Relaxed structures: SrHfC3N6

In SrHfC3N6, one Sr atom in 4 was replaced by Ca, Sc or La. All runs used one cell of 44 atoms, in which the atoms and the lattice relaxed.

Ca substituting for Sr in SrHfC3N6 (R3), 1 in 4, relaxed in PBEsol (VASP):
{"group": "R3", "cell": {"a": 12.841, "c": 14.517}, "sites": [["C", "9b", 0.0066, 0.7906, 0.3311], ["C", "9b", 0.0077, 0.2863, 0.3315], ["C", "9b", 0.046, 0.8918, 0.9985], ["C", "9b", 0.1796, 0.1219, 0.6647], ["Ca", "3a", 0, 0, 0.1856], ["Hf", "3a", 0, 0, 0.8286], ["Hf", "9b", 0.0057, 0.5027, 0.8296], ["N", "9b", 0.0026, 0.368, 0.9205], ["N", "9b", 0.0027, 0.8682, 0.9206], ["N", "9b", 0.0318, 0.841, 0.2553], ["N", "9b", 0.0837, 0.1721, 0.0765], ["N", "9b", 0.0898, 0.4082, 0.0758], ["N", "9b", 0.0907, 0.6832, 0.0731], ["N", "9b", 0.154, 0.0747, 0.7409], ["N", "9b", 0.1635, 0.7035, 0.255], ["Sr", "9b", 0.0009, 0.5007, 0.1889]]}

Sc substituting for Sr in SrHfC3N6 (R3), 1 in 4, spin-polarized, relaxed in PBEsol (VASP):
{"group": "R3", "cell": {"a": 12.64, "c": 14.704}, "sites": [["C", "9b", 0.0027, 0.807, 0.3309], ["C", "9b", 0.0063, 0.2958, 0.3317], ["C", "9b", 0.0346, 0.8863, 0.0007], ["C", "9b", 0.1874, 0.1381, 0.665], ["Hf", "3a", 0, 0, 0.8275], ["Hf", "9b", 0.0137, 0.5075, 0.8303], ["N", "9b", 0.0022, 0.8667, 0.921], ["N", "9b", 0.0303, 0.8621, 0.2571], ["N", "9b", 0.0355, 0.3347, 0.2537], ["N", "9b", 0.0652, 0.9072, 0.0814], ["N", "9b", 0.0742, 0.3867, 0.0765], ["N", "9b", 0.1073, 0.6891, 0.0699], ["N", "9b", 0.1463, 0.703, 0.2568], ["N", "9b", 0.1532, 0.0902, 0.7395], ["Sc", "3a", 0, 0, 0.1804], ["Sr", "9b", 0.0013, 0.5001, 0.1831]]}

La substituting for Sr in SrHfC3N6 (R3), 1 in 4, spin-polarized, relaxed in PBEsol (VASP):
{"group": "R3", "cell": {"a": 12.881, "c": 14.705}, "sites": [["C", "9b", 0.0081, 0.2897, 0.3316], ["C", "9b", 0.0081, 0.792, 0.3317], ["C", "9b", 0.0356, 0.8839, 0.9986], ["C", "9b", 0.1795, 0.1259, 0.6647], ["Hf", "3a", 0, 0, 0.8265], ["Hf", "9b", 0.0027, 0.5015, 0.8298], ["La", "3a", 0, 0, 0.1859], ["N", "9b", 0.0007, 0.3683, 0.9213], ["N", "9b", 0.0327, 0.8386, 0.2551], ["N", "9b", 0.0764, 0.9006, 0.0764], ["N", "9b", 0.0858, 0.4025, 0.0753], ["N", "9b", 0.0943, 0.6817, 0.0737], ["N", "9b", 0.1329, 0.127, 0.9214], ["N", "9b", 0.1535, 0.0813, 0.7409], ["N", "9b", 0.1618, 0.7019, 0.2553], ["Sr", "9b", 0.0014, 0.4996, 0.1866]]}
